Computed properties of BaZnCdGa2 (Imm2)

This crystal was built from BaZnInGa2 (Imm2) by replacing In by Cd.

Method
We optimised the atoms and lattice with plane-wave r2SCAN, keeping the symmetry. For comparison we relaxed it with the hybrid HSE06, PBEsol and the machine-learned potential PET-OMAD-S.

Computing times, on virtual CPUs of a shared AMD EPYC server
Method | k-points | One run
r2SCAN | 8×8×8 | 85 s on 1 CPU
PBEsol | 8×8×8 | 49 s on 1 CPU
r2SCAN+SOC | 8×8×8 | 90 s on 2 CPUs
HSE06 | 7×7×7 | 71 s on 4 CPUs
HSE12s | 7×7×7 | 71 s on 4 CPUs
PET-OMAD-S | n/a | under 1 s on 1 CPU
One run is the wall time to compute the 5-atom cell from scratch, at fixed geometry with those k-points, plus any analysis of its bands, orbitals and charges, which differs between methods.

HSE06 tends to make a metal's bands too wide and its moments too large, so a GGA is often nearer to measurement. The density of states is a broadened average over interpolated bands, and can be 20% or more from the value at the Fermi level itself.

Structure
The crystal is orthorhombic (Imm2). Its primitive cell in POSCAR format:
BaZnCdGa2
1.0
-4.5283 0 0
0 4.6068 0
2.2641 -2.3034 -5.6436
Zn Ga Cd Ba
1 2 1 1
Direct
0.6165 0.6165 0.233
0.3844 0.3844 0.7687
0.7489 0.2489 0.4978
0.2498 0.7498 0.4997
0.0005 0.0005 0.001

Properties
Property | r2SCAN | HSE06 | PBEsol | PET-OMAD-S
Formation energy (eV/atom) | −0.381 | −0.355 | −0.353 | −0.345
Volume per atom (Å³) | 23.55 | 24.03 | 22.74 | 22.73
Bulk modulus (GPa) | 49 | 45 | 51 | 48
Density of states at E_F (states/eV per atom) | 0.39 | 0.36 | 0.41 | n/a
Shear modulus (GPa) | 31 | 31 | 30 | 25
Debye temperature from elasticity (K) | 252 | 254 | 250 | 225
Highest phonon at Γ (cm⁻¹) | n/a | 170 | 175 | 170

It has no band gap in r2SCAN. It has none in HSE06 or HSE12s either.

Stability
At 0 K, PBEsol finds no imaginary vibration at the zone centre.